Computed properties of Sr2Ag2PAs (P-6m2)

Sr2Ag2PAs was modelled from Sr2Au2PAs (P-6m2) by replacing Au by Ag.

Method
The geometry is from r2SCAN (500 eV cutoff) under symmetry constraints. Values from the hybrid HSE06, PBEsol and the hybrid HSE12+SOC follow a separate relaxation.

Computing times, on virtual CPUs of a shared AMD EPYC server
Method | k-points | One run
r2SCAN | 10×10×5 | 88 s on 1 CPU
PBEsol | 10×10×5 | 70 s on 1 CPU
HSE06 | 10×10×5 | 48 s on 8 CPUs
HSE12+SOC | 10×10×5 | 3.7 min on 16 CPUs
One run is the wall time to compute the 6-atom cell from scratch, at fixed geometry with those k-points, plus any analysis of its bands, orbitals and charges, which differs between methods.

The formation energy's elemental references include orthorhombic P. HSE12 is a refit of the screened hybrid HSE06, with more exact exchange.

Properties
Property | Method and value
Band gap (eV) | r2SCAN gives 0.32, HSE06 gives 0.56, PBEsol gives 0.00, HSE12+SOC gives 0.77
Formation energy (eV/atom) | r2SCAN gives −0.907, HSE06 gives −0.862, PBEsol gives −0.796
Volume per atom (Å³) | r2SCAN gives 24.13, HSE06 gives 24.26, PBEsol gives 23.30, HSE12+SOC gives 24.18
Bulk modulus (GPa) | PBEsol gives 60
Harmonic-mean electron mass (m_e) | r2SCAN gives 0.042, HSE06 gives 0.059
Harmonic-mean hole mass (m_e) | r2SCAN gives 0.07, HSE06 gives 0.09
Shear modulus (GPa) | PBEsol gives 37
Debye temperature from elasticity (K) | PBEsol gives 290

In r2SCAN the gap is direct; the valence edge is mainly As p and P p; the conduction edge is mainly Ag s, P s, Sr s and As s. r2SCAN+SOC in a DFT program has no result, as its electronic state failed the program's own checks.

Stability
At 0 K, r2SCAN finds no imaginary vibration at the zone centre.

Structure
The crystal is hexagonal (P-6m2). Its primitive cell in extended XYZ format, in Å:
6
Lattice="4.4745 0 0 -2.2372 3.875 0 0 0 8.3491" pbc="T T T"
P 2.237 1.292 0
As 0 2.583 4.175
Sr 0 0 2.059
Sr 0 0 6.29
Ag 0 2.583 0
Ag 2.237 1.292 4.175